V2TiMoSi4 (Pm)

V2TiMoSi4 was derived from W2TiMoSi4 (Pm; itself made from TiSi by substitution) by replacing W by V.

How was it computed?
The DFT code relaxed the cell in r2SCAN, with the DFT code's soft PAW datasets, plane waves to 500 eV, Gaussian smearing of 0.1 eV. A copy was also relaxed with PBEsol and the machine-learned potential MACE-MPA-0.

Computing times, on virtual CPUs of a shared AMD EPYC server
Method | k-points | One run
r2SCAN | 8×10×7 | 2.1 min on 1 CPU
PBEsol | 8×10×7 | 90 s on 1 CPU
MACE-MPA-0 | n/a | under 1 s on 1 CPU
One run is the wall time to compute the 8-atom cell from scratch, at fixed geometry with those k-points, plus any analysis of its bands, orbitals and charges, which differs between methods.

The density of states is a broadened average over interpolated bands, and can be 20% or more from the value at the Fermi level itself.

Where are the atoms?
data_V2TiMoSi4
_symmetry_space_group_name_H-M 'Pm'
_symmetry_Int_Tables_number 6
_cell_length_a 4.813
_cell_length_b 3.723
_cell_length_c 6.111
_cell_angle_alpha 90
_cell_angle_beta 90.53
_cell_angle_gamma 90
loop_
_atom_site_label
_atom_site_fract_x
_atom_site_fract_y
_atom_site_fract_z
Si1 0.852 0.5 0.4573
Si2 0.1415 0 0.5478
Si3 0.3562 0 0.0408
Si4 0.6531 0.5 0.9522
Ti1 0.3651 0.5 0.3249
Mo1 0.1375 0.5 0.8214
V1 0.6313 0 0.6741
V2 0.8632 0 0.1815

What does the calculation predict?
Formation energy (eV/atom): r2SCAN gives −0.455, PBEsol gives −0.515, MACE-MPA-0 gives −0.468
Volume per atom (Å³): r2SCAN gives 13.69, PBEsol gives 13.53, MACE-MPA-0 gives 13.62
Bulk modulus (GPa): PBEsol gives 188, MACE-MPA-0 gives 146
Density of states at E_F (states/eV per atom): r2SCAN gives 0.73, PBEsol gives 0.86
Shear modulus (GPa): PBEsol gives 81, MACE-MPA-0 gives 82

It has no band gap in r2SCAN, and the states at the Fermi level are mainly V d and Mo d.

What is known of its stability?
At 0 K, PBEsol finds an imaginary vibration in a supercell of 144 atoms, which may only come from too few k-points.